Relaxed structures: Ca2HfPbO6

Films of Ca2HfPbO6 with (010) faces were cut to different thicknesses. Each has the bulk's composition, and bare surfaces. Indices refer to the conventional cell of the ordered crystal (P21/c). The in-plane lattice was held at the bulk's, and all atoms relaxed.

The (010) surface of Ca2HfPbO6 (P21/c), 5.8 Å film, relaxed in HSE06:
20
Lattice="5.5978 0.0026 0 -0.031 8.0598 0 0 0 18.2826" pbc="T T F"
O 1.248 0.049 6.652
O 0.973 3.862 6.829
Ca 0.239 6.078 7.177
Ca 5.535 1.835 7.447
O 3.285 2.003 7.532
Hf 2.635 0.061 7.99
Pb 2.602 3.953 8.03
O 2.212 6.112 8.309
O 4.613 7.708 8.268
O 4.507 4.62 8.617
O 1.723 0.589 9.666
O 5.026 2.084 9.973
O 1.83 3.677 10.014
Hf 5.418 4.092 10.292
Pb 5.386 7.984 10.253
Ca 2.721 5.864 10.836
O 0.471 6.032 10.75
Ca 3.053 2.05 11.105
O 3.756 7.893 11.453
O 4.032 4.081 11.631

The (010) surface of Ca2HfPbO6 (P21/c), 5.8 Å film, relaxed in PBEsol:
20
Lattice="5.5845 0 0 -0.0347 8.0465 0 0 0 18.2826" pbc="T T F"
O 1.27 0.019 6.629
O 0.917 3.839 6.886
Ca 0.247 6.067 7.173
Ca 5.546 1.787 7.472
O 3.304 1.994 7.492
Hf 2.639 0.059 7.984
Pb 2.597 3.933 8.051
O 4.61 7.683 8.215
O 2.164 6.118 8.361
O 4.474 4.711 8.681
O 1.699 0.688 9.602
O 4.973 2.095 9.921
O 1.835 3.66 10.067
Pb 5.372 7.956 10.231
Hf 5.414 4.082 10.299
Ca 2.736 5.81 10.811
O 0.494 6.017 10.791
Ca 3.056 2.044 11.11
O 3.692 7.862 11.397
O 4.045 4.043 11.654

The (010) surface of Ca2HfPbO6 (P21/c), 5.8 Å film, relaxed in r2SCAN:
20
Lattice="5.6001 0.0008 0 -0.0336 8.0654 0 0 0 18.2826" pbc="T T F"
O 1.269 0.03 6.627
O 0.937 3.854 6.861
Ca 0.234 6.079 7.167
Ca 5.557 1.807 7.466
O 3.302 2.003 7.505
Hf 2.645 0.058 7.976
Pb 2.606 3.95 8.035
O 4.619 7.708 8.241
O 2.186 6.126 8.337
O 4.494 4.684 8.668
O 1.711 0.651 9.615
O 5.003 2.093 9.945
O 1.836 3.675 10.042
Pb 5.389 7.984 10.248
Hf 5.428 4.091 10.307
Ca 2.74 5.839 10.817
O 0.485 6.035 10.778
Ca 3.051 2.047 11.115
O 3.72 7.887 11.422
O 4.052 4.063 11.656

The (010) surface of Ca2HfPbO6 (P21/c), 8.7 Å film, relaxed in HSE06:
30
Lattice="5.5978 0.0026 0 -0.031 8.0598 0 0 0 21.1852" pbc="T T F"
O 1.002 3.892 6.732
O 1.018 0.16 6.849
O 3.479 1.95 7.329
Ca 0.198 6.09 7.461
Pb 2.747 3.927 7.734
Hf 2.699 0.122 7.803
Ca 0.062 2.016 7.793
O 2.475 6.119 7.832
O 4.536 4.428 8.77
O 4.513 7.612 8.81
O 1.839 0.522 9.508
O 1.718 3.602 9.575
Ca 2.886 5.998 10.182
O 4.967 2.06 10.432
Pb 0 0 10.593
Hf -0.016 4.03 10.593
O 0.6 6.002 10.753
Ca 2.681 2.065 11.003
O 3.848 4.46 11.61
O 3.728 7.54 11.677
O 1.054 0.451 12.375
O 1.031 3.635 12.415
O 3.092 1.944 13.353
Ca 5.505 6.046 13.392
Hf 2.868 7.94 13.382
Pb 2.82 4.135 13.452
Ca 5.368 1.972 13.724
O 2.088 6.112 13.857
O 4.548 7.903 14.336
O 4.565 4.17 14.453

The (010) surface of Ca2HfPbO6 (P21/c), 8.7 Å film, relaxed in PBEsol:
30
Lattice="5.5845 0 0 -0.0347 8.0465 0 0 0 21.1852" pbc="T T F"
O 0.944 3.875 6.744
O 0.987 0.161 6.885
O 3.49 1.929 7.303
Ca 0.183 6.078 7.462
Pb 2.734 3.912 7.711
Hf 2.687 0.126 7.809
Ca 0.06 2.012 7.848
O 2.447 6.111 7.817
O 4.531 4.45 8.79
O 4.476 7.557 8.809
O 1.852 0.559 9.512
O 1.714 3.596 9.579
Ca 2.886 5.961 10.162
O 4.924 2.064 10.399
Pb 0 0 10.593
Hf -0.017 4.023 10.593
O 0.625 5.982 10.787
Ca 2.664 2.085 11.024
O 3.835 4.45 11.606
O 3.698 7.488 11.673
O 1.073 0.49 12.377
O 1.019 3.597 12.395
Ca 5.49 6.034 13.337
O 3.103 1.935 13.368
Hf 2.863 7.92 13.377
Pb 2.815 4.134 13.475
Ca 5.367 1.968 13.723
O 2.06 6.117 13.882
O 4.563 7.885 14.3
O 4.606 4.172 14.442

The (010) surface of Ca2HfPbO6 (P21/c), 8.7 Å film, relaxed in r2SCAN:
30
Lattice="5.6001 0.0008 0 -0.0336 8.0654 0 0 0 21.1852" pbc="T T F"
O 0.962 3.888 6.732
O 1.002 0.167 6.862
O 3.488 1.941 7.317
Ca 0.179 6.092 7.449
Pb 2.743 3.928 7.707
Hf 2.694 0.125 7.797
Ca 0.06 2.019 7.842
O 2.462 6.125 7.814
O 4.537 4.449 8.785
O 4.499 7.595 8.807
O 1.849 0.539 9.505
O 1.714 3.606 9.568
Ca 2.893 5.986 10.168
O 4.953 2.067 10.408
Pb 0 0 10.593
Hf -0.017 4.033 10.593
O 0.614 5.999 10.777
Ca 2.674 2.08 11.017
O 3.852 4.461 11.617
O 3.718 7.527 11.681
O 1.068 0.471 12.378
O 1.029 3.617 12.4
Ca 5.507 6.047 13.343
O 3.105 1.941 13.372
Hf 2.873 7.942 13.388
Pb 2.823 4.138 13.478
Ca 5.388 1.974 13.737
O 2.079 6.125 13.869
O 4.564 7.9 14.323
O 4.605 4.178 14.453

The (010) surface of Ca2HfPbO6 (P21/c), 11.6 Å film, relaxed in HSE06:
40
Lattice="5.5978 0.0026 0 -0.031 8.0598 0 0 0 24.0879" pbc="T T F"
O 0.987 3.949 6.661
O 0.946 0.202 6.963
O 3.416 1.943 7.337
Ca 0.154 6.104 7.477
Ca 0.005 2.131 7.738
Pb 2.711 3.956 7.704
Hf 2.653 0.129 7.869
O 2.419 6.133 7.856
O 4.511 4.404 8.722
O 4.442 7.526 8.862
O 1.674 3.55 9.507
O 1.88 0.432 9.644
O 4.931 2.035 10.275
Ca 2.88 6.052 10.26
Pb 5.561 0.024 10.575
Hf 5.57 3.986 10.563
O 0.565 5.977 10.753
Ca 2.72 2.105 11.008
O 3.843 4.409 11.66
O 3.829 7.516 11.838
O 1.046 3.485 12.25
O 1.06 0.378 12.428
Ca 5.504 6.136 13.08
O 3.379 1.948 13.335
Pb 2.746 4.053 13.513
Hf 2.756 8.015 13.525
Ca 0.097 2.02 13.828
O 2.117 6.064 13.813
O 4.664 4.463 14.444
O 4.458 7.581 14.581
O 1.659 3.495 15.226
O 1.728 0.373 15.366
O 5.234 2.105 16.231
Hf 5.436 4.16 16.219
Ca 2.788 6.163 16.35
Pb 5.495 7.987 16.384
Ca 2.968 2.075 16.611
O 0.602 5.971 16.751
O 3.73 4.234 17.125
O 3.771 7.98 17.426

The (010) surface of Ca2HfPbO6 (P21/c), 11.6 Å film, relaxed in PBEsol:
40
Lattice="5.5845 0 0 -0.0347 8.0465 0 0 0 24.0879" pbc="T T F"
O 0.935 3.95 6.664
O 0.913 0.216 7.026
O 3.423 1.927 7.311
Ca 0.144 6.097 7.489
Pb 2.702 3.949 7.678
Ca 0 2.154 7.785
O 2.405 6.135 7.83
Hf 2.646 0.139 7.882
O 4.509 4.416 8.741
O 4.407 7.466 8.87
O 1.668 3.526 9.5
O 1.922 0.433 9.675
O 4.896 2.041 10.229
Ca 2.889 6.03 10.237
Pb 5.553 0.026 10.574
Hf 5.563 3.981 10.565
O 0.597 5.954 10.761
Ca 2.721 2.121 11.013
O 3.829 4.398 11.636
O 3.811 7.459 11.852
O 1.036 3.436 12.236
O 1.054 0.375 12.452
Ca 5.496 6.144 13.075
O 3.406 1.93 13.327
Pb 2.743 4.049 13.514
Hf 2.754 8.005 13.523
Ca 0.114 2.007 13.851
O 2.086 6.064 13.859
O 4.697 4.456 14.413
O 4.443 7.549 14.588
O 1.632 3.442 15.218
O 1.734 0.393 15.347
Hf 5.421 4.163 16.206
O 5.215 2.111 16.258
Ca 2.775 6.177 16.303
Pb 5.477 7.973 16.41
Ca 2.953 2.073 16.599
O 0.613 5.951 16.777
O 3.688 4.239 17.062
O 3.71 7.973 17.424

The (010) surface of Ca2HfPbO6 (P21/c), 11.6 Å film, relaxed in r2SCAN:
40
Lattice="5.6001 0.0008 0 -0.0336 8.0654 0 0 0 24.0879" pbc="T T F"
O 0.949 3.944 6.665
O 0.934 0.206 6.969
O 3.425 1.935 7.318
Ca 0.139 6.104 7.467
Pb 2.711 3.956 7.679
Ca 0.005 2.13 7.778
O 2.416 6.139 7.827
Hf 2.652 0.131 7.853
O 4.512 4.424 8.742
O 4.432 7.517 8.853
O 1.68 3.553 9.505
O 1.897 0.442 9.633
Ca 2.895 6.042 10.233
O 4.924 2.045 10.25
Pb 5.567 0.025 10.571
Hf 5.579 3.991 10.564
O 0.585 5.977 10.752
Ca 2.723 2.107 11.011
O 3.852 4.42 11.657
O 3.821 7.506 11.837
O 1.038 3.473 12.251
O 1.068 0.387 12.431
Ca 5.507 6.14 13.077
O 3.402 1.944 13.336
Pb 2.75 4.057 13.517
Hf 2.762 8.024 13.524
O 2.107 6.078 13.838
Ca 0.112 2.009 13.855
O 4.68 4.475 14.455
O 4.463 7.586 14.583
O 1.649 3.484 15.235
O 1.729 0.391 15.346
Hf 5.436 4.164 16.235
O 5.233 2.107 16.261
Ca 2.788 6.163 16.309
Pb 5.494 7.99 16.409
Ca 2.956 2.072 16.621
O 0.609 5.968 16.77
O 3.718 4.239 17.119
O 3.732 7.977 17.423
